Relaxed structures: CsTlIn2I4

In CsTlIn2I4, every I atom was replaced by Cl or Br. Each began in the structure of CsTlIn2I4, and the atoms and the lattice relaxed within its symmetry.

CsTlIn2I4 (P2/m), relaxed in BLYP (VASP):
{"group": "P2/m", "cell": {"a": 9.214, "b": 5.324, "c": 9.22, "beta": 109.45}, "sites": [["Cs", "1a", 0, 0, 0], ["I", "2m", 0.2587, 0, 0.7435], ["I", "2n", 0.2667, 0.5, 0.2655], ["In", "1e", 0.5, 0.5, 0], ["In", "1g", 0.5, 0, 0.5], ["Tl", "1f", 0, 0.5, 0.5]]}

CsTlIn2I4 (P2/m), relaxed in AM05 (SIESTA):
{"group": "P2/m", "cell": {"a": 8.786, "b": 5.082, "c": 8.797, "beta": 109.47}, "sites": [["Cs", "1a", 0, 0, 0], ["I", "2m", 0.2611, 0, 0.7428], ["I", "2n", 0.2704, 0.5, 0.2681], ["In", "1e", 0.5, 0.5, 0], ["In", "1g", 0.5, 0, 0.5], ["Tl", "1f", 0, 0.5, 0.5]]}

CsTlIn2Cl4 (P2/m), unstable to distortion according to a learned potential, relaxed in BLYP (VASP):
{"group": "P2/m", "cell": {"a": 8.31, "b": 4.808, "c": 8.318, "beta": 109.5}, "sites": [["Cl", "2m", 0.2574, 0, 0.745], ["Cl", "2n", 0.2644, 0.5, 0.2627], ["Cs", "1a", 0, 0, 0], ["In", "1e", 0.5, 0.5, 0], ["In", "1g", 0.5, 0, 0.5], ["Tl", "1f", 0, 0.5, 0.5]]}

CsTlIn2Cl4 (P2/m), unstable to distortion according to a learned potential, relaxed in AM05 (SIESTA):
{"group": "P2/m", "cell": {"a": 8.007, "b": 4.641, "c": 8.015, "beta": 109.56}, "sites": [["Cl", "2m", 0.2582, 0, 0.7449], ["Cl", "2n", 0.2657, 0.5, 0.2636], ["Cs", "1a", 0, 0, 0], ["In", "1e", 0.5, 0.5, 0], ["In", "1g", 0.5, 0, 0.5], ["Tl", "1f", 0, 0.5, 0.5]]}

CsTlIn2Br4 (P2/m), relaxed in PBEsol (our DFT code):
{"group": "P2/m", "cell": {"a": 8.193, "b": 4.735, "c": 8.198, "beta": 109.46}, "sites": [["Br", "2m", 0.2595, 0, 0.7441], ["Br", "2n", 0.2681, 0.5, 0.2657], ["Cs", "1a", 0, 0, 0], ["In", "1e", 0.5, 0.5, 0], ["In", "1g", 0.5, 0, 0.5], ["Tl", "1f", 0, 0.5, 0.5]]}

CsTlIn2Br4 (P2/m), relaxed in BLYP (VASP):
{"group": "P2/m", "cell": {"a": 8.68, "b": 5.014, "c": 8.685, "beta": 109.45}, "sites": [["Br", "2m", 0.2579, 0, 0.7445], ["Br", "2n", 0.2653, 0.5, 0.2637], ["Cs", "1a", 0, 0, 0], ["In", "1e", 0.5, 0.5, 0], ["In", "1g", 0.5, 0, 0.5], ["Tl", "1f", 0, 0.5, 0.5]]}

CsTlIn2Br4 (P2/m), relaxed in AM05 (SIESTA):
{"group": "P2/m", "cell": {"a": 8.32, "b": 4.823, "c": 8.331, "beta": 109.57}, "sites": [["Br", "2m", 0.2591, 0, 0.7443], ["Br", "2n", 0.2672, 0.5, 0.2651], ["Cs", "1a", 0, 0, 0], ["In", "1e", 0.5, 0.5, 0], ["In", "1g", 0.5, 0, 0.5], ["Tl", "1f", 0, 0.5, 0.5]]}

CsTlIn2Br4 (P2/m), held on the lattice of CsTlIn2I4, relaxed in r2SCAN (our DFT code):
{"group": "P2/m", "cell": {"a": 8.83, "b": 5.089, "c": 8.846, "beta": 109.33}, "sites": [["Br", "2m", 0.2578, 0, 0.743], ["Br", "2n", 0.2669, 0.5, 0.2658], ["Cs", "1a", 0, 0, 0], ["In", "1e", 0.5, 0.5, 0], ["In", "1g", 0.5, 0, 0.5], ["Tl", "1f", 0, 0.5, 0.5]]}

CsTlIn2Br4 (P2/m), held on the lattice of CsTlIn2I4, relaxed in PBEsol (our DFT code):
{"group": "P2/m", "cell": {"a": 8.634, "b": 4.963, "c": 8.643, "beta": 109.23}, "sites": [["Br", "2m", 0.2564, 0, 0.7411], ["Br", "2n", 0.2659, 0.5, 0.2684], ["Cs", "1a", 0, 0, 0], ["In", "1f", 0, 0.5, 0.5], ["In", "1g", 0.5, 0, 0.5], ["Tl", "1e", 0.5, 0.5, 0]]}

CsTlIn2Br4 (P2/m), held on the lattice of CsTlIn2I4, relaxed in BLYP (VASP):
{"group": "P2/m", "cell": {"a": 9.215, "b": 5.322, "c": 9.221, "beta": 109.44}, "sites": [["Br", "2m", 0.2565, 0, 0.7445], ["Br", "2n", 0.2644, 0.5, 0.2631], ["Cs", "1a", 0, 0, 0], ["In", "1e", 0.5, 0.5, 0], ["In", "1g", 0.5, 0, 0.5], ["Tl", "1f", 0, 0.5, 0.5]]}

CsTlIn2Br4 (P2/m), held on the lattice of CsTlIn2I4, relaxed in AM05 (SIESTA):
{"group": "P2/m", "cell": {"a": 8.786, "b": 5.082, "c": 8.797, "beta": 109.47}, "sites": [["Br", "2m", 0.2582, 0, 0.7438], ["Br", "2n", 0.2672, 0.5, 0.265], ["Cs", "1a", 0, 0, 0], ["In", "1e", 0.5, 0.5, 0], ["In", "1g", 0.5, 0, 0.5], ["Tl", "1f", 0, 0.5, 0.5]]}
